Relaxed structures: Cu2FeSSe2

A uniaxial stress strained Cu2FeSSe2 along [11-20]. Positive strain is tensile. Indices refer to the conventional cell of the ordered crystal (P3m1). The atoms and the rest of the lattice relaxed, so that the only stress is the imposed one.

Cu2FeSSe2 (P3m1), -1% uniaxial strain along [11-20], spin-polarized, relaxed in PBEsol:
{"group": "Cm", "cell": {"a": 6.549, "b": 3.719, "c": 17.239, "beta": 90.13}, "sites": [["Cu", "2a", 0.1665, 0.5, 0.3697], ["Cu", "2a", 0.1683, 0.5, 0.1013], ["Cu", "2a", 0.3314, 0, 0.6063], ["Cu", "2a", 0.343, 0, 0.2644], ["Fe", "2a", 0.1615, 0.5, 0.8136], ["Fe", "2a", 0.3299, 0, 0.8778], ["S", "2a", 0.1734, 0.5, 0.2386], ["S", "2a", 0.499, 0.5, 0.0718], ["Se", "2a", 0.0006, 0, 0.5628], ["Se", "2a", 0.3294, 0, 0.744], ["Se", "2a", 0.4974, 0.5, 0.4228], ["Se", "2a", 0.4995, 0.5, 0.9269]]}

Cu2FeSSe2 (P3m1), +1% uniaxial strain along [11-20], spin-polarized, relaxed in PBEsol:
{"group": "Cm", "cell": {"a": 6.466, "b": 3.794, "c": 17.198, "beta": 90.12}, "sites": [["Cu", "2a", 0.1649, 0.5, 0.6057], ["Cu", "2a", 0.1761, 0.5, 0.2637], ["Cu", "2a", 0.3332, 0, 0.3704], ["Cu", "2a", 0.3349, 0, 0.1012], ["Fe", "2a", 0.1632, 0.5, 0.8779], ["Fe", "2a", 0.3284, 0, 0.8136], ["S", "2a", 0.3398, 0, 0.239], ["S", "2a", 0.499, 0.5, 0.072], ["Se", "2a", 0.0008, 0, 0.5631], ["Se", "2a", 0.163, 0.5, 0.7439], ["Se", "2a", 0.4974, 0.5, 0.4228], ["Se", "2a", 0.4994, 0.5, 0.9268]]}

Cu2FeSSe2 (P3m1), +2% uniaxial strain along [11-20], spin-polarized, relaxed in PBEsol:
{"group": "Cm", "cell": {"a": 6.435, "b": 3.832, "c": 17.114, "beta": 91.06}, "sites": [["Cu", "2a", 0.1568, 0.5, 0.6048], ["Cu", "2a", 0.227, 0.5, 0.2613], ["Cu", "2a", 0.3061, 0, 0.3698], ["Cu", "2a", 0.3396, 0, 0.1032], ["Fe", "2a", 0.1565, 0.5, 0.8783], ["Fe", "2a", 0.3174, 0, 0.8139], ["S", "2a", 0.0009, 0, 0.073], ["S", "2a", 0.3852, 0, 0.2405], ["Se", "2a", 0.1501, 0.5, 0.7439], ["Se", "2a", 0.4701, 0.5, 0.4212], ["Se", "2a", 0.4931, 0.5, 0.5626], ["Se", "2a", 0.4972, 0.5, 0.9274]]}

Cu2FeSSe2 (P3m1), +2% uniaxial strain along [11-20], other dimensions held, spin-polarized, relaxed in PBEsol:
{"group": "Cm", "cell": {"a": 6.507, "b": 3.832, "c": 17.22, "beta": 90.0}, "sites": [["Cu", "2a", 0.164, 0.5, 0.6049], ["Cu", "2a", 0.1771, 0.5, 0.2621], ["Cu", "2a", 0.3341, 0, 0.3716], ["Cu", "2a", 0.3349, 0, 0.101], ["Fe", "2a", 0.1626, 0.5, 0.8776], ["Fe", "2a", 0.3278, 0, 0.8137], ["S", "2a", 0.3403, 0, 0.2402], ["S", "2a", 0.4986, 0.5, 0.0724], ["Se", "2a", 0.0007, 0, 0.5636], ["Se", "2a", 0.1632, 0.5, 0.744], ["Se", "2a", 0.4975, 0.5, 0.4231], ["Se", "2a", 0.4993, 0.5, 0.9258]]}
